Relaxed structures: Pd3Cu2In2

In Pd3Cu2In2, every Cu atom was replaced by Co or Au. Each began in the structure of Pd3Cu2In2, and the atoms and the lattice relaxed within its symmetry.

Pd3Cu2In2 (C2/m), relaxed in BEEF-vdW (VASP):
{"group": "C2/m", "cell": {"a": 8.612, "b": 4.242, "c": 6.409, "beta": 101.12}, "sites": [["Cu", "4i", 0.1249, 0, 0.429], ["In", "4i", 0.2009, 0.5, 0.1703], ["Pd", "2a", 0, 0, 0], ["Pd", "4i", 0.0932, 0.5, 0.7111]]}

Pd3Cu2In2 (C2/m), relaxed in r2SCAN (VASP):
{"group": "C2/m", "cell": {"a": 8.477, "b": 4.17, "c": 6.256, "beta": 100.89}, "sites": [["Cu", "4i", 0.1241, 0, 0.4292], ["In", "4i", 0.2004, 0.5, 0.1713], ["Pd", "2a", 0, 0, 0], ["Pd", "4i", 0.094, 0.5, 0.7101]]}

Pd3Co2In2 (C2/m), spin-polarized, relaxed in BEEF-vdW (VASP):
{"group": "C2/m", "cell": {"a": 8.631, "b": 4.229, "c": 6.247, "beta": 99.83}, "sites": [["Co", "4i", 0.1166, 0, 0.4355], ["In", "4i", 0.1998, 0.5, 0.1749], ["Pd", "2a", 0, 0, 0], ["Pd", "4i", 0.0936, 0.5, 0.7051]]}

Pd3Au2In2 (C2/m), relaxed in BEEF-vdW (VASP):
{"group": "C2/m", "cell": {"a": 8.64, "b": 4.345, "c": 6.981, "beta": 104.52}, "sites": [["Au", "4i", 0.1359, 0, 0.4268], ["In", "4i", 0.2081, 0.5, 0.1562], ["Pd", "2a", 0, 0, 0], ["Pd", "4i", 0.0845, 0.5, 0.7357]]}

Pd3Au2In2 (C2/m), relaxed in r2SCAN (VASP):
{"group": "C2/m", "cell": {"a": 8.55, "b": 4.247, "c": 6.82, "beta": 103.93}, "sites": [["Au", "4i", 0.1357, 0, 0.4275], ["In", "4i", 0.2071, 0.5, 0.1567], ["Pd", "2a", 0, 0, 0], ["Pd", "4i", 0.0852, 0.5, 0.7359]]}

Pd3Au2In2 (C2/m), held on the lattice of Pd3Cu2In2, relaxed in PBEsol (VASP):
{"group": "C2/m", "cell": {"a": 8.438, "b": 4.128, "c": 6.206, "beta": 100.69}, "sites": [["Au", "4i", 0.1376, 0, 0.4296], ["In", "4i", 0.2075, 0.5, 0.1521], ["Pd", "2a", 0, 0, 0], ["Pd", "4i", 0.0797, 0.5, 0.7247]]}

Pd3Au2In2 (C2/m), held on the lattice of Pd3Cu2In2, relaxed in BEEF-vdW (VASP):
{"group": "C2/m", "cell": {"a": 8.612, "b": 4.243, "c": 6.41, "beta": 101.13}, "sites": [["Au", "4i", 0.1374, 0, 0.429], ["In", "4i", 0.2074, 0.5, 0.1527], ["Pd", "2a", 0, 0, 0], ["Pd", "4i", 0.0808, 0.5, 0.7268]]}

Pd3Au2In2 (C2/m), held on the lattice of Pd3Cu2In2, relaxed in r2SCAN (VASP):
{"group": "C2/m", "cell": {"a": 8.477, "b": 4.171, "c": 6.255, "beta": 100.89}, "sites": [["Au", "4i", 0.1375, 0, 0.4293], ["In", "4i", 0.2073, 0.5, 0.1525], ["Pd", "2a", 0, 0, 0], ["Pd", "4i", 0.0807, 0.5, 0.7262]]}
